Nb2TiVS8 (C2/m)

This crystal was built from Nb2TiVO8 (C2/m; itself made from VO2 by substitution) by replacing O by S.

We optimised the atoms and lattice with plane-wave PBEsol in VASP, keeping the symmetry.

Computing times, on virtual CPUs of a shared server
Method | k-points | One run
PBEsol (VASP) | 5×5×5 | 2.1 min on 4 CPUs
One run is the wall time to compute the 12-atom cell from scratch, at fixed geometry with those k-points, plus any analysis of its bands, orbitals and charges, which differs between methods.

The density of states is a broadened average over interpolated bands, and can be 20% or more from the value at the Fermi level itself. The formation energy's elemental references include the S8 molecule.

The crystal is monoclinic (C2/m). Its primitive cell in POSCAR format:
Nb2TiVS8
1.0
5.3906 -3.2691 0.0312
5.3906 3.2691 0.0312
0.0271 0 6.1011
S Ti V Nb
8 1 1 2
Direct
0.8837 0.8837 0.6696
0.614 0.614 0.3402
0.6276 0.1151 0.1547
0.3724 0.8849 0.8453
0.386 0.386 0.6598
0.1163 0.1163 0.3304
0.1151 0.6276 0.1547
0.8849 0.3724 0.8453
0.5 0.5 0
0 0 0
0.5 0 0.5
0 0.5 0.5

Property | PBEsol
Formation energy (eV/atom) | −1.000
Volume per atom (Å³) | 17.92
Density of states within 0.4 eV of E_F (states/eV per atom) | 0.60

It has no band gap in PBEsol, and the states at the Fermi level are mainly V d and Nb d.